Computed properties of Sc3MoN4 (P2/c)

The starting structure is a calculated one from the Alexandria database (agm006084001).

Method
The geometry is from r2SCAN (VASP, 520 eV cutoff) under symmetry constraints. Values from PBEsol (VASP) and the machine-learned potential PET-OMat-S follow a separate relaxation.

Computing times, on virtual CPUs of a shared Intel Xeon server
Method | k-points | One run
r2SCAN (VASP) | 6×5×6 | not given
r2SCAN (GPAW) | 6×5×6 | 34 min on 8 CPUs
PBEsol (VASP) | 6×5×6 | not given
HSE06 (VASP) | 4×3×4 | not given
PET-OMat-S | n/a | under 1 s on 1 CPU
PBEsol+DMFT (w2dynamics) | 8×6×6 | not given
One run is the wall time to compute the 16-atom cell from scratch, at fixed geometry with those k-points, plus any analysis of its bands, orbitals and charges, which differs between methods. DMFT's k-points and times are for primitive cells, which can have fewer atoms, and one run covers its bands and all the iterations of its loop.

The density of states is a broadened average over interpolated bands, and can be 20% or more from the value at the Fermi level itself.

Properties
Method | Formation energy (eV/atom) | Volume per atom (Å³) | Density of states within 0.4 eV of E_F (states/eV per atom)
r2SCAN | −1.797 | 10.90 | 0.19
PBEsol | −1.749 | 10.62 | 0.21
PET-OMat-S | −1.606 | 10.94 | n/a

It has no band gap in r2SCAN, and the states at the Fermi level are mainly Mo d. Dynamical mean-field theory (PBEsol+DMFT in w2dynamics; U = 3.7 eV and J = 0.53 eV on Mo d; a static U of 6 eV on N p) describes the paramagnet at 600 K. Such results depend on U and J, and some true Mott insulators stay metals. The paramagnet is a Fermi liquid. It has a mass enhancement of 1.3 and no large unscreened d moment.

Stability
At 0 K, PET-OMat-S finds it unstable against strain.

Structure
Monoclinic, P2/c (No. 13), with a = 5.465 Å, b = 6.290 Å, c = 5.371 Å, β = 109.2°
N 4g (0.250, 0.128, 0.001), 4g (0.254, 0.630, 0.000)
Sc 2e (0, 0.127, 1/4), 2e (0, 0.628, 1/4), 2f (1/2, 0.378, 1/4)
Mo 2f (1/2, 0.106, 3/4)